Tetragonal HfTiNiSi2 from first principles

The starting structure is that of HfNi2Si2 (I4/mmm), with half of the Ni replaced by Ti in one ordered arrangement.

How was it computed?
We optimised the atoms and lattice with plane-wave PBEsol in VASP, keeping the symmetry. For comparison we relaxed it with the machine-learned potential SevenNet-l3i5.

Computing times, on virtual CPUs of a shared server
Method | k-points | One run
PBEsol (VASP) | 11×11×11 | not given
r2SCAN (GPAW) | 11×11×11 | 8.2 min on 6 CPUs
SevenNet-l3i5 | n/a | under 1 s on 1 CPU
One run is the wall time to compute the 5-atom cell from scratch, at fixed geometry with those k-points, plus any analysis of its bands, orbitals and charges, which differs between methods.

The properties listed below are for a state with no moment on Ni.

Where are the atoms?
data_HfTiNiSi2
_symmetry_space_group_name_H-M 'I-4m2'
_symmetry_Int_Tables_number 119
_cell_length_a 3.775
_cell_length_b 3.775
_cell_length_c 10.518
_cell_angle_alpha 90
_cell_angle_beta 90
_cell_angle_gamma 90
loop_
_atom_site_label
_atom_site_fract_x
_atom_site_fract_y
_atom_site_fract_z
Si1 0 0 0.3915
Ti1 0.5 0 0.25
Ni1 0 0.5 0.25
Hf1 0 0 0

What is known of its stability?
At 0 K, SevenNet-l3i5 finds it unstable, with imaginary vibration in a supercell of 40 atoms (down to 57i cm⁻¹).

What does the calculation predict?
Property | PBEsol | SevenNet-l3i5
Formation energy (eV/atom) | −0.583 | −0.677
Volume per atom (Å³) | 14.99 | 15.12
Bulk modulus (GPa) | n/a | 138

It has no band gap in PBEsol.